Crystal record: MgBeSe2 (R-3m)

This crystal was built from MgZnSe2 (R-3m; itself made from MgO by substitution) by replacing Zn by Be.

The geometry is from PBEsol (VASP, 450 eV cutoff) under symmetry constraints. Single-point runs followed with the hybrid HSE06@PBE (GPAW). Values from the machine-learned potential PET-MAD-S 1.6 and r2SCAN (VASP) follow a separate relaxation.

Computing times, on virtual CPUs of a shared server
Method | k-points | One run
PBEsol (VASP) | 9×9×9 | not given
r2SCAN (VASP) | 9×9×9 | not given
HSE06@PBE (GPAW) | 5×5×5 | 4.3 min on 2 CPUs
PET-MAD-S 1.6 | n/a | under 1 s on 1 CPU
One run is the wall time to compute the 4-atom cell from scratch, at fixed geometry with those k-points, plus any analysis of its bands, orbitals and charges, which differs between methods.

A machine-learned potential finds that this structure, once disturbed, distorts and gains at least 154 meV per atom. The HSE06@PBE k-mesh misses a band edge, which was reached by a step of 0.51 eV along the PBEsol bands.

Property | Method and value
Band gap (eV) | PBEsol gives 0.92, HSE06@PBE gives 1.74, r2SCAN gives 1.42
Formation energy (eV/atom) | PBEsol gives −0.754, PET-MAD-S 1.6 gives −0.851
Volume per atom (Å³) | PBEsol gives 17.26, PET-MAD-S 1.6 gives 17.71, r2SCAN gives 17.57
Bulk modulus (GPa) | PBEsol gives 78
Shear modulus (GPa) | PBEsol gives 41
Highest TO phonon at Γ (cm⁻¹) | PET-MAD-S 1.6 gives 425

In PBEsol the gap is indirect; the valence edge is mainly Se p; the conduction edge is mainly Be s and Mg s.

At 0 K, PBEsol in the program Quantum ESPRESSO finds no imaginary vibration at the zone centre, though PET-MAD-S 1.6 finds it unstable against strain.

The crystal is trigonal (R-3m). Its primitive cell in extended XYZ format, in Å:
4
Lattice="3.6299 0 0 1.815 -3.1436 0 -1.815 -1.0479 -6.0487" pbc="T T T"
Mg 0 -2.096 -3.024
Be 0 0 0
Se 1.815 -3.144 -4.719
Se 1.815 -1.048 -1.33

Mg has 6 Se at 2.69 Å; Be has 6 Se at 2.48 Å.